MoRuCo (P63/mmc)

This crystal was built from TaRuCo (P63/mmc) by replacing Ta by Mo.

The geometry is from r2SCAN (VASP, 450 eV cutoff) under symmetry constraints. Single-point runs followed with RPA@r2SCAN (VASP). Values from PBEsol (GPAW) and the machine-learned potential PET-OMat-S follow a separate relaxation.

Computing times, on virtual CPUs of a shared Intel Xeon server
Method | k-points | One run
r2SCAN (VASP) | 10×10×7 | not given
PBEsol (GPAW) | 10×10×7 | 2 min on 2 CPUs
LAK (VASP) | 10×10×7 | not given
r2SCAN-L (VASP) | 10×10×7 | not given
RPA@r2SCAN (VASP) | n/a | not given
PET-OMat-S | n/a | under 1 s on 1 CPU
One run is the wall time to compute the 6-atom cell from scratch, at fixed geometry with those k-points, plus any analysis of its bands, orbitals and charges, which differs between methods. The RPA's time for a cell covers about twenty starts of its program, on the primitive cell and several k-meshes, which count as one run.

The properties listed below are for a state with no moment on Co. The RPA's numerical error is about 5 meV per atom in a crystal with a clear gap and 15 in one without, or at times three times that, so it doesn't resolve smaller differences. Its formation energies count from magnetic elements whose own energies can be 0.1 to 0.2 eV per atom off. The density of states is a broadened average over interpolated bands, and can be 20% or more from the value at the Fermi level itself. A review of the runs doubts the density of states, as the average over energy may be far from the value at the Fermi level itself, and can even change the other way.

Method | Formation energy (eV/atom) | Volume per atom (Å³) | Bulk modulus (GPa) | Density of states at E_F (states/eV per atom)
r2SCAN | 0.074 | 13.02 | n/a | 0.60
PBEsol | −0.022 | 12.85 | n/a | 0.68
RPA@r2SCAN | 0.059 | n/a | n/a | n/a
PET-OMat-S | −0.028 | 13.22 | 268 | n/a

It has no band gap in r2SCAN, and the states at the Fermi level are mainly Co d, Ru d and Mo d.

At 0 K, PET-OMat-S finds no imaginary vibration in a supercell of 48 atoms. In r2SCAN it is unstable against its elements.

The crystal is hexagonal (P63/mmc). Its primitive cell in extended XYZ format, in Å:
6
Lattice="4.1538 0 0 -2.0769 3.5973 0 0 0 5.2287" pbc="T T T"
Co 0 2.398 3.922
Co 2.077 1.199 1.307
Ru 0 0 0
Ru 0 0 2.614
Mo 0 2.398 1.307
Mo 2.077 1.199 3.922